Orthorhombic Zn6Se4TeS from first principles

Zn6Se4TeS was derived from Zn3Se2Te (I-4m2; itself made from ZnSe by substitution) by replacing 50% of the Te by S in an ordered pattern.

Method
We optimised the atoms and lattice with plane-wave PBEsol in VASP, keeping the symmetry. We then ran G0W0@r2SCAN (VASP) on the result. For comparison we relaxed it with the machine-learned potential PET-MAD-S 1.6.

Computing times, on virtual CPUs of a shared Intel Xeon server
Method | k-points | One run
PBEsol (VASP) | 5×5×5 | not given
OFR2 (VASP) | 5×5×5 | not given
r2SCAN (GPAW) | 5×5×5 | 14 min on 8 CPUs
HSE06 (VASP) | 3×3×3 | not given
DD-r2SCANH (VASP) | 3×3×3 | not given
G0W0@r2SCAN (VASP) | 2×2×2 | not given
evGW0@r2SCAN (VASP) | 2×2×2 | not given
PET-MAD-S 1.6 | n/a | under 1 s on 1 CPU
One run is the wall time to compute the 12-atom cell from scratch, at fixed geometry with those k-points, plus any analysis of its bands, orbitals and charges, which differs between methods. One run of DD-r2SCANH (VASP) leaves out the run for its permittivity.

The G0W0@r2SCAN gap is rough, as its basis and k-mesh aren't fully converged. Spin-orbit coupling is left out of the properties listed below, though the crystal holds Te. The formation energy's elemental references include the S8 molecule.

Structure
data_Zn6Se4TeS
_symmetry_space_group_name_H-M 'C222'
_symmetry_Int_Tables_number 21
_cell_length_a 5.669
_cell_length_b 16.976
_cell_length_c 5.663
_cell_angle_alpha 90
_cell_angle_beta 90
_cell_angle_gamma 90
loop_
_atom_site_label
_atom_site_fract_x
_atom_site_fract_y
_atom_site_fract_z
Zn1 0.2338 0.5845 0.2299
Zn2 0.25 0.25 0.2588
Se1 0 0.1689 0
Se2 0 0.3342 0.5
S1 0 0.5 0
Te1 0 0 0.5

Properties
Band gap (eV): PBEsol gives 1.20, G0W0@r2SCAN gives 2.54
Formation energy (eV/atom): PBEsol gives −0.630, PET-MAD-S 1.6 gives −0.834
Volume per atom (Å³): PBEsol gives 22.71, PET-MAD-S 1.6 gives 23.08
Bulk modulus (GPa): PBEsol gives 62, PET-MAD-S 1.6 gives 60

In PBEsol the gap is direct in this ordered cell; the conduction edge is mainly Zn s and Se s. The self-consistent evGW0@r2SCAN in the program VASP gives a band gap of 2.70 eV.

Stability
At 0 K, PBEsol finds no imaginary vibration at the zone centre. Its PBEsol energy of mixing from Zn3Se2Te and Zn3Se2S in the I-4m2 structure is +3 meV/atom.